Crystal record: Ti2ZrCN2 (I4/mmm)

The starting structure is that of TiN (Fm-3m), with 1/3 of the N replaced by C and 1/3 of the Ti replaced by Zr in one ordered arrangement.

The geometry is from r2SCAN (VASP, 520 eV cutoff) under symmetry constraints. Values from PBEsol (VASP) and the machine-learned potential PET-OMAD-S follow a separate relaxation.

Computing times, on virtual CPUs of a shared AMD EPYC server
Method | k-points | One run
r2SCAN (VASP) | 12×12×12 | not given
r2SCAN (GPAW) | 12×12×12 | 27 min on 8 CPUs
PBEsol (VASP) | 12×12×12 | not given
PET-OMAD-S | n/a | under 1 s on 1 CPU
One run is the wall time to compute the 6-atom cell from scratch, at fixed geometry with those k-points, plus any analysis of its bands, orbitals and charges, which differs between methods.

The formation energy's elemental references include diamond-cubic C. The density of states is a broadened average over interpolated bands, and can be 20% or more from the value at the Fermi level itself.

The crystal is tetragonal (I4/mmm). Its primitive cell in extended XYZ format, in Å:
6
Lattice="0 -3.1493 0 -3.1493 0 0 1.5746 -1.5746 -6.5292" pbc="T T T"
C 0 0 0
N 0 -3.149 -4.276
N -1.575 -1.575 -2.253
Ti 0 -3.149 -2.208
Ti -1.575 -1.575 -4.322
Zr -1.575 -1.575 0

At 0 K, PBEsol finds no imaginary vibration at the zone centre.

Property | r2SCAN | PBEsol | PET-OMAD-S
Formation energy (eV/atom) | −1.587 | −1.522 | −1.553
Volume per atom (Å³) | 10.79 | 10.54 | 10.50
Bulk modulus (GPa) | n/a | 266 | 246
Density of states at E_F (states/eV per atom) | 0.38 | 0.38 | n/a
Shear modulus (GPa) | n/a | 187 | 158
Debye temperature from elasticity (K) | n/a | 841 | 775
Highest phonon at Γ (cm⁻¹) | n/a | 648 | 681

It has no band gap in r2SCAN, and the states at the Fermi level are mainly Ti d.